Co6Ir (P-3m1)

This crystal was built from Co6Pd (P-3m1; itself made from Co by substitution) by replacing Pd by Ir.

Method
Structure relaxed by PBEsol in the program VASP. Relaxed separately: the machine-learned potential PET-OMat-S.

Computing times, on virtual CPUs of a shared server
Method | k-points | One run
PBEsol (VASP) | 16×16×1 | 3.6 min on 16 CPUs
PET-OMat-S | n/a | under 1 s on 1 CPU
One run is the wall time to compute the 14-atom cell from scratch, at fixed geometry with those k-points, plus any analysis of its bands, orbitals and charges, which differs between methods.

The density of states is a broadened average over interpolated bands, and can be 20% or more from the value at the Fermi level itself. The spins were started parallel, and another order may lie lower.

Properties
Property | PBEsol | PET-OMat-S
Formation energy (eV/atom) | 0.066 | 0.041
Spin moment per atom (μB) | 1.38 | n/a
Volume per atom (Å³) | 11.13 | 11.59
Bulk modulus (GPa) | n/a | 182
Density of states within 0.4 eV of E_F (states/eV per atom) | 1.08 | n/a

It has no band gap in PBEsol, and the states at the Fermi level are mainly Co d.

Stability
At 0 K, PET-OMat-S finds no imaginary vibration at the zone centre. In PBEsol it is unstable against its elements.

Structure
Trigonal, P-3m1 (No. 164), with a = 2.539 Å, c = 27.904 Å
Co 2d (2/3, 1/3, 0.1872), 2d (2/3, 1/3, 0.0343), 2d (1/3, 2/3, 0.2561), 2d (2/3, 1/3, 0.3261), 2d (1/3, 2/3, 0.3956), 2d (2/3, 1/3, 0.4652)
Ir 2d (1/3, 2/3, 0.1108)